Monoclinic W4Se3Te5 from first principles

This crystal was modelled from Mo4Se3Te5 (Pm; itself made from MoTe2 by substitution) by replacing Mo by W.

Method
Structure relaxed by rev-vdW-DF2 in the program VASP. Also run on that structure: the hybrid HSE06@PBE (GPAW).

Computing times, on virtual CPUs of a shared server
Method | k-points | One run
rev-vdW-DF2 (VASP) | 5×9×2 | not given
HSE06@PBE (GPAW) | 3×5×1 | 96 s on 4 CPUs
One run is the wall time to compute the 12-atom cell from scratch, at fixed geometry with those k-points, plus any analysis of its bands, orbitals and charges, which differs between methods.

Spin-orbit coupling is left out of the properties listed below, though the crystal holds Te and W.

Properties
Method | Band gap (eV) | Formation energy (eV/atom) | Volume per atom (Å³) | Harmonic-mean hole mass (m_e)
rev-vdW-DF2 | 0.77 | −0.217 | 23.59 | 1.18
HSE06@PBE | 1.17 | n/a | n/a | n/a

In rev-vdW-DF2 the gap is indirect; the valence edge is mainly W d; the conduction edge is mainly W d.

Structure
data_W4Se3Te5
_symmetry_space_group_name_H-M 'Pm'
_symmetry_Int_Tables_number 6
_cell_length_a 5.966
_cell_length_b 3.447
_cell_length_c 13.769
_cell_angle_alpha 90
_cell_angle_beta 90.02
_cell_angle_gamma 90
loop_
_atom_site_label
_atom_site_fract_x
_atom_site_fract_y
_atom_site_fract_z
Se1 0.8323 0.5 0.6311
Se2 0.6665 0 0.1229
Se3 0.1675 0.5 0.1231
W1 0.8334 0.5 0.2405
W2 0.673 0 0.75
W3 0.334 0 0.2411
W4 0.1595 0.5 0.7501
Te1 0.6683 0 0.3769
Te2 0.8318 0.5 0.8879
Te3 0.3335 0 0.6165
Te4 0.1661 0.5 0.3766
Te5 0.3341 0 0.8834